Relaxed structures: YCI

The amount of Cl in a sheet of YCI was varied, by putting it in place of one C atom in cells of 24 and 12 atoms. In each cell the atoms and the in-plane lattice relaxed.

Cl substituting for C in a sheet of YCI, 12.5% Cl, relaxed in PBE (GPAW):
24
Lattice="7.7725 0 0 -3.8863 7.5212 0 0 0 19.938" pbc="T T F"
I 3.886 5.805 6.412
I 1.971 2.073 6.458
I 5.802 2.073 6.458
I 0 6.036 6.544
Y 0 0.614 8.416
Y 3.886 1.063 8.682
Y -1.979 4.964 8.681
Y 1.979 4.964 8.681
Cl 0 3.214 8.913
C 3.886 3.247 9.74
C -1.949 7.005 9.702
C 1.949 7.005 9.702
C 1.876 0.703 10.278
C 5.897 0.703 10.278
C 3.886 4.424 10.335
C 0 4.159 10.545
Y 0 6.429 11.292
Y 1.904 2.757 11.428
Y 5.868 2.757 11.428
Y 3.886 6.605 11.369
I 0 1.504 13.538
I 3.886 1.52 13.469
I -1.947 5.316 13.453
I 1.947 5.316 13.453

Cl substituting for C in a sheet of YCI, 25% Cl, relaxed in PBE (GPAW):
12
Lattice="0 7.8551 0 -3.8335 0 0 0 0 19.938" pbc="T T F"
I -1.917 1.778 6.323
I 0 6.095 6.588
Y 0 0.697 8.464
Cl 0 3.41 8.803
Y -1.917 5.343 8.936
C -1.917 7.437 9.795
C -1.917 0.839 10.321
C 0 4.383 10.528
Y 0 6.97 11.4
Y -1.917 2.948 11.476
I -1.917 5.616 13.448
I 0 1.616 13.546
